Relaxed structures: V4CoNi4

In V4CoNi4, every Ni atom was replaced by Mn, Fe or Zn. Each began in the structure of V4CoNi4, and the atoms and the lattice relaxed within its symmetry.

V4Mn4Co (I4/mmm), spin-polarized, relaxed in PBEsol (Quantum ESPRESSO):
{"group": "I4/mmm", "cell": {"a": 8.482, "c": 2.851}, "sites": [["Co", "2a", 0, 0, 0], ["Mn", "8h", 0.1668, 0.1668, 0.5], ["V", "8i", 0, 0.3233, 0]]}

V4Fe4Co (I4/mmm), spin-polarized, relaxed in PBEsol (Quantum ESPRESSO) (doubtful: it relaxed to a cell whose proportions differ from the given one's by over 8%):
{"group": "I4/mmm", "cell": {"a": 7.569, "c": 3.522}, "sites": [["Co", "2a", 0, 0, 0], ["Fe", "8h", 0.1624, 0.1624, 0.5], ["V", "8i", 0, 0.3126, 0]]}

V4Zn4Co (I4/mmm), relaxed in PBEsol (Quantum ESPRESSO):
{"group": "I4/mmm", "cell": {"a": 8.68, "c": 3.068}, "sites": [["Co", "2a", 0, 0, 0], ["V", "8i", 0, 0.3437, 0], ["Zn", "8h", 0.1627, 0.1627, 0.5]]}

V4Zn4Co (I4/mmm), held on the lattice of V4CoNi4, relaxed in r2SCAN (VASP):
{"group": "I4/mmm", "cell": {"a": 7.775, "c": 3.428}, "sites": [["Co", "2a", 0, 0, 0], ["V", "8i", 0, 0.3321, 0], ["Zn", "8h", 0.1623, 0.1623, 0.5]]}

V4Zn4Co (I4/mmm), held on the lattice of V4CoNi4, relaxed in PBEsol (Quantum ESPRESSO):
{"group": "I4/mmm", "cell": {"a": 7.712, "c": 3.43}, "sites": [["Co", "2a", 0, 0, 0], ["V", "8i", 0, 0.3325, 0], ["Zn", "8h", 0.1624, 0.1624, 0.5]]}
